Relaxed structures: BaRu2AsP

One point defect at a time was put into BaRu2AsP: As vacancy; P interstitial. The perfect cell has 25 atoms. Its lattice was held, and the atoms relaxed.

A neutral As vacancy in BaRu2AsP (I4mm), 25-atom cell, relaxed in r2SCAN:
{"group": "I4", "cell": {"a": 9.146, "c": 12.369}, "sites": [["As", "8c", 0.1045, 0.6995, 0.3533], ["Ba", "2a", 0, 0, 0.1991], ["Ba", "8c", 0.1007, 0.6987, 0.6983], ["P", "2a", 0, 0, 0.5464], ["P", "8c", 0.0989, 0.7011, 0.0413], ["Ru", "4b", 0, 0.5, 0.4557], ["Ru", "8c", 0.0982, 0.2006, 0.4572], ["Ru", "8c", 0.0998, 0.1979, 0.9594]]}

A neutral As vacancy in BaRu2AsP (I4mm), 25-atom cell, relaxed in PBEsol:
{"group": "I4", "cell": {"a": 9.101, "c": 12.045}, "sites": [["As", "8c", 0.1045, 0.699, 0.3503], ["Ba", "2a", 0, 0, 0.1994], ["Ba", "8c", 0.1002, 0.6998, 0.6988], ["P", "2a", 0, 0, 0.5486], ["P", "8c", 0.0993, 0.7012, 0.0439], ["Ru", "4b", 0, 0.5, 0.4563], ["Ru", "8c", 0.0984, 0.2007, 0.4568], ["Ru", "8c", 0.0989, 0.1968, 0.9588]]}

A neutral P interstitial in BaRu2AsP (I4mm), 25-atom cell, relaxed in r2SCAN:
26
Lattice="2.045 -6.1351 -6.1845 -2.045 6.1351 -6.1845 6.1351 2.045 6.1845" pbc="T T T"
Ru 2.076 0.013 -9.478
Ru 0.02 2.045 -9.409
As 0.088 0.035 -8.064
As 3.836 -0.06 -6.315
Ba 1.845 -2.28 -6.241
Ba 1.9 2.255 -6.234
P 4.064 -4.058 -4.352
P 0.075 0.05 -4.375
P 4.13 4.024 -4.32
P -0.022 4.082 -4.313
P 4.155 0.027 -4.02
Ru 2.069 4.093 -3.292
Ru 4.103 -2.071 -3.176
Ru 2.048 0.021 -3.183
Ru 0.019 2.047 -3.237
Ru 6.198 0.003 -3.114
Ru 4.122 2.08 -3.105
P 2.11 6.166 -2.416
As 6.158 -2.129 -1.937
As 2.008 -2.04 -1.941
As 2.027 2.085 -1.902
Ba 0.053 0.003 -0.053
Ba 4.061 0.014 -0.076
Ba 4.148 4.028 -0.063
Ru 6.172 0.011 2.831
Ru 4.116 2.055 2.814

A neutral P interstitial in BaRu2AsP (I4mm), 25-atom cell, relaxed in PBEsol:
26
Lattice="2.0351 -6.1052 -6.0225 -2.0351 6.1052 -6.0225 6.1052 2.0351 6.0225" pbc="T T T"
Ru 2.072 0.021 -9.221
Ru 0.03 2.034 -9.154
As 0.108 0.045 -7.785
Ba 1.812 -2.341 -6.078
As 3.686 -0.109 -6.149
Ba 1.902 2.28 -6.068
P 4.038 -4.045 -4.288
P 0.093 0.058 -4.323
P 4.111 3.991 -4.22
P -0.009 4.073 -4.224
P 4.162 0.048 -3.92
Ru 0.028 2.038 -3.163
Ru 2.065 4.073 -3.184
Ru 4.089 -2.061 -3.114
Ru 2.046 0.028 -3.114
Ru 6.187 0.011 -3.012
Ru 4.111 2.077 -2.981
P 2.125 6.159 -2.345
As 6.128 -2.135 -1.871
As 2.011 -2.019 -1.865
As 2.01 2.065 -1.799
Ba 4.035 0.003 -0.076
Ba 4.112 4.058 -0.067
Ru 6.161 0.019 2.738
Ru 4.105 2.054 2.695
Ba 6.115 1.994 5.972
